Relaxed structures: Sb2SeTe2

In a sheet of Sb2SeTe2, every Sb atom was replaced by Sc, Ga or Bi. Each began in the structure of Sb2SeTe2, and the atoms and the in-plane lattice relaxed within its symmetry.

A sheet of Sb2SeTe2, relaxed in PBE (GPAW):
5
Lattice="4.2245 0 0 -2.1122 3.6585 0 0 0 20.2467" pbc="T T F"
Te 0 2.439 6.481
Sb 2.112 1.22 8.229
Te 0 0 10.267
Sb 0 2.439 12.311
Se 2.112 1.22 13.754

A sheet of Sb2SeTe2, relaxed in WC (SIESTA):
5
Lattice="4.2015 0 0 -2.1008 3.6386 0 0 0 20.2467" pbc="T T F"
Te 0 2.426 6.478
Sb 2.101 1.213 8.24
Te 0 0 10.264
Sb 0 2.426 12.296
Se 2.101 1.213 13.765

A sheet of Sc2SeTe2, relaxed in PBE (GPAW):
5
Lattice="4.0647 0 0 -2.0324 3.5202 0 0 0 20.2504" pbc="T T F"
Te 0 2.347 6.758
Sc 2.032 1.173 8.336
Te 0 0 10.272
Sc 0 2.347 12.244
Se 2.032 1.173 13.456

A sheet of Ga2SeTe2, unstable to distortion according to a learned potential, relaxed in PBE (GPAW):
5
Lattice="3.9066 0 0 -1.9533 3.3832 0 0 0 19.9487" pbc="T T F"
Te 0 2.255 6.647
Ga 1.953 1.128 8.173
Te 0 0 10.067
Ga 0 2.255 12.101
Se 1.953 1.128 13.306

A sheet of Bi2SeTe2, relaxed in PBE (GPAW):
5
Lattice="4.3453 0 0 -2.1727 3.7632 0 0 0 20.9384" pbc="T T F"
Te 0 2.509 6.763
Bi 2.173 1.254 8.525
Te 0 0 10.622
Bi 0 2.509 12.729
Se 2.173 1.254 14.187

A sheet of Bi2SeTe2, relaxed in PBE+D3(BJ) (VASP):
5
Lattice="4.2776 0 0 -2.1388 3.7045 0 0 0 20.9384" pbc="T T F"
Te 0 2.47 6.754
Bi 2.139 1.235 8.538
Te 0 0 10.622
Bi 0 2.47 12.716
Se 2.139 1.235 14.199

A sheet of Bi2SeTe2, relaxed in r2SCAN (GPAW):
5
Lattice="4.3226 0 0 -2.1613 3.7435 0 0 0 20.9384" pbc="T T F"
Te 0 2.496 6.78
Bi 2.161 1.248 8.53
Te 0 0 10.624
Bi 0 2.496 12.724
Se 2.161 1.248 14.169

A sheet of Bi2SeTe2, relaxed in WC (SIESTA):
5
Lattice="4.3033 0 0 -2.1516 3.7267 0 0 0 20.9384" pbc="T T F"
Te 0 2.484 6.764
Bi 2.152 1.242 8.544
Te 0 0 10.621
Bi 0 2.484 12.707
Se 2.152 1.242 14.191

A sheet of Ga2SeTe2, held on the lattice of Sb2SeTe2, relaxed in PBE (GPAW):
5
Lattice="4.2201 0 0 -2.1101 3.6547 0 0 0 20.2467" pbc="T T F"
Te 0 2.436 7.025
Ga 2.11 1.218 8.369
Te 0 0 10.259
Ga 0 2.436 12.146
Se 2.11 1.218 13.243
